AlB3P2As2 (Cmm2)

This crystal was derived from AlB3P2Sb2 (Cmm2; itself made from BP by substitution) by replacing Sb by As.

How was it computed?
We optimised the atoms and lattice with plane-wave r2SCAN in our DFT code, keeping the symmetry. For comparison we relaxed it with the hybrid HSE06 (our DFT code) and PBEsol (our DFT code).

Computing times, on virtual CPUs of a shared AMD EPYC server
Method | k-points | One run
r2SCAN (our DFT code) | 8×8×8 | 93 s on 1 CPU
r2SCAN (VASP) | 8×8×8 | not given
PBEsol (our DFT code) | 8×8×8 | 42 s on 1 CPU
r2SCAN-L (VASP) | 8×8×8 | not given
LAK (VASP) | 8×8×8 | not given
HSE06 (our DFT code) | 8×8×8 | 64 s on 6 CPUs
HSE06 (VASP) | 8×8×8 | not given
RPA@r2SCAN (VASP) | n/a | not given
One run is the wall time to compute the 8-atom cell from scratch, at fixed geometry with those k-points, plus any analysis of its bands, orbitals and charges, which differs between methods. HSE06 (VASP) takes its exact exchange from every second k-point along each axis. The RPA's time for a cell covers about twenty starts of its program, on the primitive cell and several k-meshes, which count as one run.

The formation energy's elemental references include orthorhombic P. The hardness isn't simulated, but is estimated as 0.151 times the shear modulus, by Teter's empirical rule. In tests on known covalent crystals, that was typically within 20% of the measured hardness, and at times 50% off. It leaves out the hardening of real samples by alloying, dopants and other defects.

What does the calculation predict?
Property | r2SCAN | HSE06 | PBEsol
Band gap (eV) | 0.81 | 1.19 | 0.43
Formation energy (eV/atom) | −0.138 | −0.136 | −0.061
Volume per atom (Å³) | 14.87 | 14.75 | 14.69
Bulk modulus (GPa) | n/a | 129 | 124
Vickers hardness estimate (GPa) | n/a | 15.2 | 13.8
Harmonic-mean electron mass (m_e) | 0.467 | 0.423 | n/a

In r2SCAN the gap is direct; the valence edge is mainly As p and B p.

What is known of its stability?
At 0 K, r2SCAN finds no imaginary vibration at the zone centre. The RPA's numerical error is about 5 meV per atom in a crystal with a clear gap and 15 in one without, or at times three times that, so it doesn't resolve smaller differences. In RPA@r2SCAN (VASP), at the r2SCAN geometry, this crystal's formation energy from the elements is −0.174 eV/atom.

Where are the atoms?
Orthorhombic, Cmm2 (No. 35), with a = 6.920 Å, b = 6.983 Å, c = 4.923 Å
B 2a (0, 0, 0.011), 4c (1/4, 1/4, 0.489)
Al 2b (0, 1/2, 0.015)
P 4e (0, 0.231, 0.266)
As 4d (0.236, 0, 0.732)

Al has 2 As at 2.30 and 2 P at 2.25 Å; B has 2 As at 2.12 to 2.13 and 2 P at 2.04 to 2.05 Å.